Relaxed structures: MgO

In MgO, one Mg atom in 18 was replaced by Al, Fe or Ga. All runs used one cell of 36 atoms, in which the atoms and the lattice relaxed.

Al substituting for Mg in MgO (P63mc), 1 in 18, relaxed in PBEsol (VASP):
{"group": "R3m", "cell": {"a": 9.871, "c": 15.227}, "sites": [["Al", "3a", 0, 0, 0.7232], ["Mg", "3a", 0, 0, 0.0596], ["Mg", "3a", 0, 0, 0.3876], ["Mg", "9b", 0.2199, 0.1099, 0.8925], ["Mg", "9b", 0.2219, 0.4438, 0.2243], ["Mg", "9b", 0.2219, 0.4439, 0.8905], ["Mg", "18c", 0.0009, 0.3335, 0.7239], ["O", "3a", 0, 0, 0.2578], ["O", "3a", 0, 0, 0.6042], ["O", "3a", 0, 0, 0.9288], ["O", "9b", 0.203, 0.1015, 0.7576], ["O", "9b", 0.2204, 0.1102, 0.4271], ["O", "9b", 0.2215, 0.443, 0.76], ["O", "18c", 0.0004, 0.3344, 0.2596]]}

Fe substituting for Mg in MgO (P63mc), 1 in 18, spin-polarized, relaxed in PBEsol (VASP):
{"group": "R3m", "cell": {"a": 9.899, "c": 15.089}, "sites": [["Fe", "3a", 0, 0, 0.7245], ["Mg", "3a", 0, 0, 0.0593], ["Mg", "3a", 0, 0, 0.3919], ["Mg", "9b", 0.221, 0.1105, 0.8915], ["Mg", "9b", 0.2218, 0.4435, 0.2249], ["Mg", "9b", 0.2222, 0.1111, 0.2253], ["Mg", "18c", 0.0011, 0.3343, 0.7246], ["O", "3a", 0, 0, 0.2597], ["O", "3a", 0, 0, 0.5907], ["O", "3a", 0, 0, 0.9276], ["O", "9b", 0.2214, 0.4428, 0.4259], ["O", "9b", 0.222, 0.444, 0.0927], ["O", "9b", 0.2221, 0.1111, 0.0934], ["O", "18c", 0.0005, 0.3337, 0.5927]]}

Ga substituting for Mg in MgO (P63mc), 1 in 18, relaxed in PBEsol (VASP):
{"group": "R3m", "cell": {"a": 9.888, "c": 15.267}, "sites": [["Ga", "3a", 0, 0, 0.7236], ["Mg", "3a", 0, 0, 0.0594], ["Mg", "3a", 0, 0, 0.3883], ["Mg", "9b", 0.2208, 0.1104, 0.8931], ["Mg", "9b", 0.2213, 0.4425, 0.2236], ["Mg", "9b", 0.222, 0.4441, 0.8905], ["Mg", "18c", 0.0003, 0.3322, 0.0571], ["O", "3a", 0, 0, 0.2583], ["O", "3a", 0, 0, 0.5982], ["O", "3a", 0, 0, 0.9288], ["O", "9b", 0.2137, 0.1068, 0.7595], ["O", "9b", 0.221, 0.1105, 0.4267], ["O", "9b", 0.2218, 0.4437, 0.7599], ["O", "18c", 0.0002, 0.3331, 0.5932]]}
